Relaxed structures: IrCoRhAl4

In IrCoRhAl4, a fraction x of the Co atoms was replaced by Ni. Every composition used one cell of 14 atoms with 2 of these sites, and the atoms and the lattice relaxed.

IrCoRhAl4 (Amm2), relaxed in HSE12s:
{"group": "Amm2", "cell": {"a": 4.12, "b": 5.671, "c": 8.315}, "sites": [["Al", "4d", 0, 0.2297, 0.002], ["Al", "4e", 0.5, 0.2425, 0.2466], ["Co", "2a", 0, 0, 0.2638], ["Ir", "2b", 0.5, 0, 0.496], ["Rh", "2a", 0, 0, 0.7429]]}

Ir2CoNiRh2Al8 (Imm2), relaxed in PBEsol:
{"group": "Imm2", "cell": {"a": 5.691, "b": 8.296, "c": 8.372}, "sites": [["Al", "4c", 0.2278, 0, 0.0029], ["Al", "4c", 0.2325, 0.5, 0.9987], ["Al", "8e", 0.2457, 0.2485, 0.2484], ["Co", "2a", 0, 0, 0.262], ["Ir", "4d", 0, 0.2509, 0.4965], ["Ni", "2b", 0, 0.5, 0.2658], ["Rh", "2a", 0, 0, 0.7403], ["Rh", "2b", 0, 0.5, 0.7421]]}

Ir2CoNiRh2Al8 (Imm2), relaxed in HSE06:
{"group": "Imm2", "cell": {"a": 5.673, "b": 8.306, "c": 8.373}, "sites": [["Al", "4c", 0.2285, 0, 0.0031], ["Al", "4c", 0.235, 0.5, 0.9971], ["Al", "8e", 0.2465, 0.2482, 0.2493], ["Co", "2a", 0, 0, 0.2611], ["Ir", "4d", 0, 0.2507, 0.4965], ["Ni", "2b", 0, 0.5, 0.2665], ["Rh", "2a", 0, 0, 0.7393], ["Rh", "2b", 0, 0.5, 0.7424]]}

Ir2CoNiRh2Al8 (Imm2), relaxed in HSE12s:
{"group": "Imm2", "cell": {"a": 5.666, "b": 8.279, "c": 8.347}, "sites": [["Al", "4c", 0.2286, 0, 0.9969], ["Al", "4c", 0.2352, 0.5, 0.0031], ["Al", "8e", 0.2468, 0.2481, 0.7505], ["Co", "2a", 0, 0, 0.7386], ["Ir", "4d", 0, 0.2505, 0.5038], ["Ni", "2b", 0, 0.5, 0.7335], ["Rh", "2a", 0, 0, 0.2609], ["Rh", "2b", 0, 0.5, 0.2574]]}

IrNiRhAl4 (Amm2), relaxed in r2SCAN:
{"group": "Amm2", "cell": {"a": 4.165, "b": 5.713, "c": 8.384}, "sites": [["Al", "4d", 0, 0.2316, 0.9998], ["Al", "4e", 0.5, 0.2493, 0.2505], ["Ir", "2b", 0.5, 0, 0.4958], ["Ni", "2a", 0, 0, 0.2628], ["Rh", "2a", 0, 0, 0.7409]]}

IrNiRhAl4 (Amm2), relaxed in PBEsol:
{"group": "Amm2", "cell": {"a": 4.152, "b": 5.715, "c": 8.371}, "sites": [["Al", "4d", 0, 0.2303, 0.9997], ["Al", "4e", 0.5, 0.249, 0.2505], ["Ir", "2b", 0.5, 0, 0.496], ["Ni", "2a", 0, 0, 0.2638], ["Rh", "2a", 0, 0, 0.7398]]}

IrNiRhAl4 (Amm2), relaxed in HSE06:
{"group": "Amm2", "cell": {"a": 4.17, "b": 5.681, "c": 8.385}, "sites": [["Al", "4d", 0, 0.2329, 0.9984], ["Al", "4e", 0.5, 0.249, 0.7523], ["Ir", "2b", 0.5, 0, 0.4962], ["Ni", "2a", 0, 0, 0.2631], ["Rh", "2a", 0, 0, 0.7391]]}

IrNiRhAl4 (Amm2), relaxed in HSE12s:
{"group": "Amm2", "cell": {"a": 4.163, "b": 5.662, "c": 8.365}, "sites": [["Al", "4d", 0, 0.2336, 0.9981], ["Al", "4e", 0.5, 0.2487, 0.7528], ["Ir", "2b", 0.5, 0, 0.4964], ["Ni", "2a", 0, 0, 0.2628], ["Rh", "2a", 0, 0, 0.7391]]}
